Orthorhombic ZrMo2N3 from first principles

The starting structure is that of MoN (P6_3/mmc), with 1/3 of the Mo replaced by Zr in one ordered arrangement.

Method
r2SCAN: meta-GGA DFT (VASP), gave the structure
PBEsol: plane-wave DFT (VASP), relaxed for itself
MACE-MPA-0: machine-learned potential, relaxed for itself

Computing times, on virtual CPUs of a shared Intel Xeon server
Method | k-points | One run
r2SCAN (VASP) | 10×5×10 | 3.2 min on 6 CPUs
PBEsol (VASP) | 10×5×10 | 4.1 min on 2 CPUs
MACE-MPA-0 | n/a | under 1 s on 1 CPU
One run is the wall time to compute the 12-atom cell from scratch, at fixed geometry with those k-points, plus any analysis of its bands, orbitals and charges, which differs between methods.

The density of states is a broadened average over interpolated bands, and can be 20% or more from the value at the Fermi level itself.

Structure
data_ZrMo2N3
_symmetry_space_group_name_H-M 'Cmc21'
_symmetry_Int_Tables_number 36
_cell_length_a 2.973
_cell_length_b 15.141
_cell_length_c 5.757
_cell_angle_alpha 90
_cell_angle_beta 90
_cell_angle_gamma 90
loop_
_atom_site_label
_atom_site_fract_x
_atom_site_fract_y
_atom_site_fract_z
N1 0 0.1106 0.2513
N2 0 0.4488 0.2461
N3 0 0.2192 0.7517
Zr1 0 0.6683 0.5
Mo1 0 0.3414 0.4993
Mo2 0 0.0069 0.0016

Properties
Formation energy (eV/atom): r2SCAN gives −0.899, PBEsol gives −0.956, MACE-MPA-0 gives −0.692
Volume per atom (Å³): r2SCAN gives 10.80, PBEsol gives 10.54, MACE-MPA-0 gives 11.00
Bulk modulus (GPa): MACE-MPA-0 gives 283
Density of states within 0.4 eV of E_F (states/eV per atom): r2SCAN gives 0.29, PBEsol gives 0.30

It has no band gap in r2SCAN.

Stability
At 0 K, MACE-MPA-0 finds it unstable, with imaginary vibration in a supercell of 24 atoms (down to 33i cm⁻¹).